Relaxed structures: LaH2

Biaxial strain was applied to LaH2 in the (001) plane. Positive strain is tensile. The atoms and the rest of the lattice relaxed, so that the only stress is the imposed one.

LaH2 (Fm-3m), -0.5% biaxial strain in the (001) plane, relaxed in PBE (Quantum ESPRESSO):
{"group": "I4/mmm", "cell": {"a": 3.984, "c": 5.692}, "sites": [["H", "4d", 0, 0.5, 0.25], ["La", "2a", 0, 0, 0]]}

LaH2 (Fm-3m), -1% biaxial strain in the (001) plane, relaxed in PBE (Quantum ESPRESSO):
{"group": "I4/mmm", "cell": {"a": 3.964, "c": 5.723}, "sites": [["H", "4d", 0, 0.5, 0.25], ["La", "2a", 0, 0, 0]]}

LaH2 (Fm-3m), -1.5% biaxial strain in the (001) plane, relaxed in PBEsol (our DFT code):
{"group": "I4/mmm", "cell": {"a": 3.897, "c": 5.693}, "sites": [["H", "4d", 0, 0.5, 0.25], ["La", "2a", 0, 0, 0]]}

LaH2 (Fm-3m), -1.5% biaxial strain in the (001) plane, relaxed in PBE (Quantum ESPRESSO):
{"group": "I4/mmm", "cell": {"a": 3.944, "c": 5.753}, "sites": [["H", "4d", 0, 0.5, 0.25], ["La", "2a", 0, 0, 0]]}

LaH2 (Fm-3m), -1.5% biaxial strain in the (001) plane, relaxed in r2SCAN (our DFT code):
{"group": "I4/mmm", "cell": {"a": 3.947, "c": 5.754}, "sites": [["H", "4d", 0, 0.5, 0.25], ["La", "2a", 0, 0, 0]]}

LaH2 (Fm-3m), -1.5% biaxial strain in the (001) plane, other dimensions held, relaxed in PBEsol (our DFT code):
{"group": "I4/mmm", "cell": {"a": 3.897, "c": 5.595}, "sites": [["H", "4d", 0, 0.5, 0.25], ["La", "2a", 0, 0, 0]]}

LaH2 (Fm-3m), -1.5% biaxial strain in the (001) plane, other dimensions held, relaxed in PBE (Quantum ESPRESSO):
{"group": "I4/mmm", "cell": {"a": 3.944, "c": 5.662}, "sites": [["H", "4d", 0, 0.5, 0.25], ["La", "2a", 0, 0, 0]]}

LaH2 (Fm-3m), -1.5% biaxial strain in the (001) plane, other dimensions held, relaxed in r2SCAN (our DFT code):
{"group": "I4/mmm", "cell": {"a": 3.947, "c": 5.666}, "sites": [["H", "4d", 0, 0.5, 0.25], ["La", "2a", 0, 0, 0]]}
